Crystal record: NiMn2S4 (C2/m)

NiMn2S4 was built from NiCr2S4 (C2/m) by replacing Cr by Mn.

We optimised the atoms and lattice with plane-wave PBEsol in our DFT code, keeping the symmetry. We then ran the hybrid HSE06 (our DFT code) and LDA (VASP) on the result. For comparison we relaxed it with the machine-learned potential PET-OMat-S.

Computing times, on virtual CPUs of a shared AMD EPYC server
Method | k-points | One run
PBEsol (our DFT code) | 11×7×11 | 1.9 min on 1 CPU
LDA (VASP) | 11×7×11 | not given
TASK (VASP) | 11×7×11 | not given
r2SCAN (VASP) | 11×7×11 | not given
HSE06 (our DFT code) | 9×6×9 | 1.9 min on 8 CPUs
PET-OMat-S | n/a | under 1 s on 1 CPU
PBEsol+DMFT (w2dynamics) | 12×6×12 | not given
One run is the wall time to compute the 7-atom cell from scratch, at fixed geometry with those k-points, plus any analysis of its bands, orbitals and charges, which differs between methods. DMFT's k-points and times are for primitive cells, which can have fewer atoms, and one run covers its bands and all the iterations of its loop.

The formation energy's elemental references include antiferromagnetic fcc Mn and the S8 molecule. HSE06 tends to make a metal's bands too wide and its moments too large, so a GGA is often nearer to measurement. The density of states is a broadened average over interpolated bands, and can be 20% or more from the value at the Fermi level itself. Bulk NiMn2S4 was computed with parallel spins. At its relaxed geometry under PBEsol, the lower of two antiparallel starts ends about 45 meV per magnetic atom lower, so the moment, gap and stability given are not the ground state's.

{"space_group": "C2/m (No. 12)", "abc_angstrom": [11.665, 3.185, 5.538], "angles": [90, 114.86, 90], "sites": [["S", "4i", 0.1085, 0, 0.4457], ["S", "4i", 0.3566, 0, 0.0148], ["Mn", "4i", 0.2615, 0, 0.3138], ["Ni", "2a", 0, 0, 0]]}

Property | Method and value
Formation energy (eV/atom) | PBEsol gives −0.629, PET-OMat-S gives −0.545
Spin moment per atom (μB) | PBEsol gives 0.28, HSE06 gives 1.01, LDA gives 0.20
Volume per atom (Å³) | PBEsol gives 13.33, PET-OMat-S gives 14.32
Bulk modulus (GPa) | PET-OMat-S gives 102
Density of states at E_F (states/eV per atom) | PBEsol gives 0.72, HSE06 gives 0.35, LDA gives 0.77

It has no band gap in PBEsol. It has none in HSE06 either. The hybrid HSE06 in the program VASP has no result, as it failed a test of convergence. Dynamical mean-field theory (PBEsol+DMFT in w2dynamics; U = 6 eV and J = 0.76 eV on Mn d; U = 8.5 eV and J = 0.93 eV on Ni d; a static U of 3 eV on S p) describes the paramagnet at 600 K. Such results depend on U and J, and some true Mott insulators stay metals. The paramagnet is a metal whose quasiparticles are damped, so its mass enhancement is rough. It has a mass enhancement of 2.7 and unscreened d moments of up to 1.2 μB.

At 0 K, PET-OMat-S finds no imaginary vibration in a supercell of 14 atoms.